Relaxed structures: InAlNSb

Films of InAlNSb with (11-20) faces were cut to different thicknesses. Each has the bulk's composition, and bare surfaces. Indices refer to the conventional cell of the ordered crystal (R3m). The in-plane lattice was held at the bulk's, and all atoms relaxed.

InAlNSb (R3m), relaxed in LDA (VASP):
{"group": "R3m", "cell": {"a": 3.836, "c": 19.632}, "sites": [["Al", "3a", 0, 0, 0.0252], ["In", "3a", 0, 0, 0.4812], ["N", "3a", 0, 0, 0.1192], ["Sb", "3a", 0, 0, 0.6244]]}

The (11-20) surface of InAlNSb (R3m), 3.8 Å film, relaxed in LDA (VASP):
8
Lattice="6.9089 0.0107 0 -2.1396 6.2902 0 0 0 14.9217" pbc="T T F"
Sb -0.874 5.294 5.872
N 3.865 2.314 7.097
In 3.353 0.314 7.155
Al 5.457 3.11 7.275
Al 4.387 6.255 7.647
In 2.283 3.459 7.767
N 2.795 5.459 7.824
Sb 0.196 2.149 9.049

The (11-20) surface of InAlNSb (R3m), 5.8 Å film, relaxed in LDA (VASP):
12
Lattice="6.9089 0.0107 0 -2.1396 6.2902 0 0 0 16.8434" pbc="T T F"
Sb -1.196 5.613 5.975
Al 5.402 3.115 6.666
N 3.835 2.272 6.793
In 3.501 0.22 6.876
Sb 0.223 2.25 8.422
In 2.776 3.248 8.422
N 2.674 5.484 8.422
Al 4.504 5.963 8.422
In 3.501 0.22 9.967
N 3.835 2.272 10.05
Al 5.402 3.115 10.177
Sb -1.196 5.613 10.868

The (11-20) surface of InAlNSb (R3m), 7.7 Å film, relaxed in LDA (VASP):
16
Lattice="6.9089 0.0107 0 -2.1396 6.2902 0 0 0 18.7651" pbc="T T F"
Sb -1.169 5.563 5.766
Al 5.378 3.167 6.796
In 3.35 0.207 7.043
N 3.855 2.251 7.046
Al 4.45 6.05 8.09
N 2.673 5.525 8.354
In 2.773 3.299 8.527
Sb 0.152 2.291 8.564
In 3.842 0.154 10.238
Sb -0.918 5.436 10.201
N 3.743 2.38 10.411
Al 5.52 2.905 10.675
In 2.28 3.353 11.722
N 2.785 5.397 11.719
Al 6.448 0.022 11.969
Sb -0.099 2.417 12.999
